Relaxed structures: GaAl5P6

One point defect at a time was put into GaAl5P6: Ga-on-Al antisite (site 3 of 3); P vacancy (site 2 of 3). The perfect cell has 48 atoms. Its lattice was held, and the atoms relaxed.

A neutral Ga-on-Al antisite (site 3 of 3) in GaAl5P6 (P-4m2), 48-atom cell, relaxed in r2SCAN:
48
Lattice="0 7.7442 0 -7.7442 0 0 3.8721 3.8721 16.4159" pbc="T T T"
Al -3.872 0 0.001
Al 0 0 0
Al -3.872 3.872 0.003
Al 0 3.872 0
P -3.872 1.934 1.373
P 0 1.936 1.37
P -3.872 5.81 1.373
P 0 5.808 1.37
Al -5.81 1.935 2.742
Al -1.934 1.935 2.742
Al -5.81 5.809 2.742
Al -1.934 5.809 2.742
P -5.808 3.872 4.11
P -1.937 3.872 4.11
P -5.809 7.744 4.112
P -1.935 7.744 4.112
Al -3.872 3.872 5.48
Al 0 3.872 5.476
Al -3.872 7.744 5.481
Ga 0 7.744 5.482
P -3.872 1.936 6.843
P 0 1.936 6.842
P -3.872 5.808 6.843
P 0 5.808 6.842
Ga -1.935 5.81 8.206
Ga 1.935 5.81 8.206
Ga -1.935 9.678 8.206
Ga 1.935 9.678 8.206
P -1.935 3.872 9.57
P 1.935 3.872 9.57
P -1.936 7.744 9.572
P 1.936 7.744 9.572
Al -3.872 3.872 10.933
Al 0 3.872 10.935
Al -3.872 7.744 10.936
Al 0 7.744 10.936
P -3.872 5.808 12.305
P 0 5.808 12.305
P -3.872 9.681 12.305
P 0 9.68 12.305
Al -1.936 5.808 13.676
Al 1.936 5.808 13.676
Al -1.936 9.68 13.676
Al 1.936 9.68 13.676
P -1.936 3.872 15.046
P 1.936 3.872 15.046
P -1.936 7.744 15.047
P 1.936 7.744 15.047

A neutral Ga-on-Al antisite (site 3 of 3) in GaAl5P6 (P-4m2), 48-atom cell, relaxed in PBEsol:
48
Lattice="0 7.7319 0 -7.7319 0 0 3.866 3.866 16.3871" pbc="T T T"
Al -3.866 0 0
Al 0 0 0
Al -3.866 3.866 0.004
Al 0 3.866 0
P -3.866 1.931 1.372
P 0 1.933 1.368
P -3.866 5.801 1.372
P 0 5.799 1.368
Al -5.801 1.931 2.739
Al -1.931 1.931 2.739
Al -5.801 5.8 2.739
Al -1.931 5.8 2.739
P -5.798 3.866 4.104
P -1.934 3.866 4.104
P -5.802 7.732 4.108
P -1.93 7.732 4.108
Al -3.866 3.866 5.472
Al 0 3.866 5.468
Al -3.866 7.732 5.472
Ga 0 7.732 5.475
P -3.866 1.933 6.834
P 0 1.931 6.832
P -3.866 5.799 6.834
P 0 5.801 6.832
Ga -1.932 5.801 8.191
Ga 1.932 5.801 8.191
Ga -1.932 9.663 8.191
Ga 1.932 9.663 8.191
P -1.931 3.866 9.549
P 1.931 3.866 9.549
P -1.933 7.732 9.552
P 1.933 7.732 9.552
Al -3.866 3.866 10.912
Al 0 3.866 10.914
Al -3.866 7.732 10.915
Al 0 7.732 10.915
P -3.866 5.798 12.281
P 0 5.799 12.282
P -3.866 9.666 12.281
P 0 9.665 12.282
Al -1.933 5.799 13.651
Al 1.933 5.799 13.651
Al -1.933 9.665 13.651
Al 1.933 9.665 13.651
P -1.933 3.866 15.019
P 1.933 3.866 15.019
P -1.932 7.732 15.02
P 1.932 7.732 15.02

A neutral P vacancy (site 2 of 3) in GaAl5P6 (P-4m2), 48-atom cell, spin-polarized, relaxed in r2SCAN:
{"group": "Imm2", "cell": {"a": 7.744, "b": 7.744, "c": 32.832}, "sites": [["Al", "4c", 0.2383, 0.5, 0.0883], ["Al", "4c", 0.2492, 0.5, 0.4173], ["Al", "4c", 0.2498, 0.5, 0.9167], ["Al", "4c", 0.2499, 0.5, 0.5833], ["Al", "4d", 0, 0.2453, 0.5019], ["Al", "4d", 0, 0.2502, 0.667], ["Al", "4d", 0, 0.2503, 0.333], ["Al", "4d", 0, 0.2507, 0.8323], ["Al", "4d", 0, 0.2511, 0.0008], ["Al", "4d", 0, 0.2618, 0.1621], ["Ga", "4c", 0.2452, 0, 0.2482], ["Ga", "4c", 0.2489, 0.5, 0.2492], ["P", "2a", 0, 0, 0.1243], ["P", "2a", 0, 0, 0.2912], ["P", "2a", 0, 0, 0.4587], ["P", "2a", 0, 0, 0.6261], ["P", "2a", 0, 0, 0.7907], ["P", "2a", 0, 0, 0.9592], ["P", "2b", 0, 0.5, 0.2912], ["P", "2b", 0, 0.5, 0.4603], ["P", "2b", 0, 0.5, 0.6252], ["P", "2b", 0, 0.5, 0.7897], ["P", "2b", 0, 0.5, 0.9586], ["P", "8e", 0.2448, 0.2529, 0.2066], ["P", "8e", 0.2471, 0.2552, 0.0436], ["P", "8e", 0.2496, 0.2495, 0.8748]]}

A neutral P vacancy (site 2 of 3) in GaAl5P6 (P-4m2), 48-atom cell, spin-polarized, relaxed in PBEsol:
{"group": "Imm2", "cell": {"a": 7.732, "b": 7.732, "c": 32.774}, "sites": [["Al", "4c", 0.2342, 0.5, 0.0894], ["Al", "4c", 0.2488, 0.5, 0.4175], ["Al", "4c", 0.2497, 0.5, 0.9166], ["Al", "4c", 0.2498, 0, 0.0833], ["Al", "4d", 0, 0.2443, 0.5024], ["Al", "4d", 0, 0.25, 0.667], ["Al", "4d", 0, 0.2504, 0.3329], ["Al", "4d", 0, 0.251, 0.8321], ["Al", "4d", 0, 0.2512, 0.001], ["Al", "4d", 0, 0.2657, 0.1611], ["Ga", "4c", 0.2442, 0, 0.2477], ["Ga", "4c", 0.2488, 0.5, 0.249], ["P", "2a", 0, 0, 0.1245], ["P", "2a", 0, 0, 0.291], ["P", "2a", 0, 0, 0.4587], ["P", "2a", 0, 0, 0.6261], ["P", "2a", 0, 0, 0.7904], ["P", "2a", 0, 0, 0.9593], ["P", "2b", 0, 0.5, 0.291], ["P", "2b", 0, 0.5, 0.4608], ["P", "2b", 0, 0.5, 0.6252], ["P", "2b", 0, 0.5, 0.789], ["P", "2b", 0, 0.5, 0.9586], ["P", "8e", 0.2435, 0.2535, 0.2063], ["P", "8e", 0.2465, 0.2567, 0.044], ["P", "8e", 0.2495, 0.2494, 0.8748]]}
